Relaxed structures: Mg4LaIr2

Films of Mg4LaIr2 were cut with (001) or (100) faces. Each has the bulk's composition, and bare surfaces. Indices refer to the conventional cell of the ordered crystal (P42/mnm). The in-plane lattice was held at the bulk's, and all atoms relaxed.

Mg4LaIr2 (P42/mnm), relaxed in PBEsol (VASP):
{"group": "P4_2/mnm", "cell": {"a": 8.403, "c": 3.979}, "sites": [["Ir", "4f", 0.185, 0.815, 0.5], ["La", "2a", 0, 0, 0], ["Mg", "8i", 0.1001, 0.3362, 0.5]]}

The (001) surface of Mg4LaIr2 (P42/mnm), 10.0 Å film, relaxed in r2SCAN (VASP):
35
Lattice="8.3599 0 0 0 8.3599 0 0 0 20.9603" pbc="T T F"
Mg 4.854 1.377 6.397
Mg 6.983 3.506 6.397
Mg 1.377 4.854 6.397
Mg 3.506 6.983 6.397
Ir 2.399 2.399 6.505
Ir 5.961 5.961 6.505
La 0 0 6.613
Ir 6.729 1.631 8.317
La 4.18 4.18 8.294
Ir 1.631 6.729 8.317
Mg 2.804 0.816 8.499
Mg 0.816 2.804 8.499
Mg 7.544 5.556 8.499
Mg 5.556 7.544 8.499
La 0 0 10.48
Mg 5.017 1.38 10.48
Ir 2.599 2.599 10.48
Mg 6.98 3.343 10.48
Mg 1.38 5.017 10.48
Ir 5.761 5.761 10.48
Mg 3.343 6.98 10.48
Mg 2.804 0.816 12.462
Mg 0.816 2.804 12.462
Mg 7.544 5.556 12.462
Mg 5.556 7.544 12.462
Ir 6.729 1.631 12.644
Ir 1.631 6.729 12.644
La 4.18 4.18 12.666
La 0 0 14.348
Ir 2.399 2.399 14.455
Ir 5.961 5.961 14.455
Mg 4.854 1.377 14.563
Mg 6.983 3.506 14.563
Mg 1.377 4.854 14.563
Mg 3.506 6.983 14.563

The (001) surface of Mg4LaIr2 (P42/mnm), 10.0 Å film, relaxed in PBEsol (VASP):
35
Lattice="8.4026 0 0 0 8.4026 0 0 0 20.9603" pbc="T T F"
Mg 4.895 1.383 6.47
Mg 7.02 3.507 6.47
Mg 1.383 4.895 6.47
Mg 3.507 7.02 6.47
Ir 2.464 2.464 6.585
Ir 5.938 5.938 6.585
La 0 0 6.69
La 4.201 4.201 8.31
Ir 6.814 1.588 8.362
Ir 1.588 6.814 8.362
Mg 2.81 0.83 8.552
Mg 0.83 2.81 8.552
Mg 7.573 5.592 8.552
Mg 5.592 7.573 8.552
La 0 0 10.48
Mg 5.051 1.405 10.48
Ir 2.678 2.678 10.48
Mg 6.997 3.352 10.48
Mg 1.405 5.051 10.48
Ir 5.725 5.725 10.48
Mg 3.352 6.997 10.48
Mg 2.81 0.83 12.408
Mg 0.83 2.81 12.408
Mg 7.573 5.592 12.408
Mg 5.592 7.573 12.408
Ir 6.814 1.588 12.598
Ir 1.588 6.814 12.598
La 4.201 4.201 12.651
La 0 0 14.27
Ir 2.464 2.464 14.375
Ir 5.938 5.938 14.375
Mg 4.895 1.383 14.491
Mg 7.02 3.507 14.491
Mg 1.383 4.895 14.491
Mg 3.507 7.02 14.491

The (100) surface of Mg4LaIr2 (P42/mnm), 8.4 Å film, relaxed in r2SCAN (VASP):
14
Lattice="8.3599 0 0 0 4.0658 0 0 0 20.3097" pbc="T T F"
Mg 7.315 2.033 6.513
Ir 5.665 0 6.784
Mg 1.447 0 7.148
La 4.337 2.033 8.196
Mg 7.058 0 8.928
Mg 0.855 2.033 9.324
Ir 2.581 0 9.611
Ir 6.761 2.033 10.699
Mg 5.035 0 10.986
Mg 2.878 2.033 11.381
La 0.157 0 12.114
Mg 5.627 2.033 13.162
Ir 1.485 2.033 13.526
Mg 3.135 0 13.797

The (100) surface of Mg4LaIr2 (P42/mnm), 8.4 Å film, relaxed in PBEsol (VASP):
14
Lattice="8.4026 0 0 0 3.9793 0 0 0 20.3097" pbc="T T F"
Mg 7.318 1.99 6.477
Ir 5.604 0 6.791
Mg 1.557 0 7.112
La 4.355 1.99 8.24
Mg 7.079 0 8.891
Mg 0.867 1.99 9.316
Ir 2.63 0 9.62
Ir 6.831 1.99 10.689
Mg 5.069 0 10.994
Mg 2.877 1.99 11.418
La 0.154 0 12.07
Mg 5.758 1.99 13.198
Ir 1.402 1.99 13.518
Mg 3.116 0 13.833
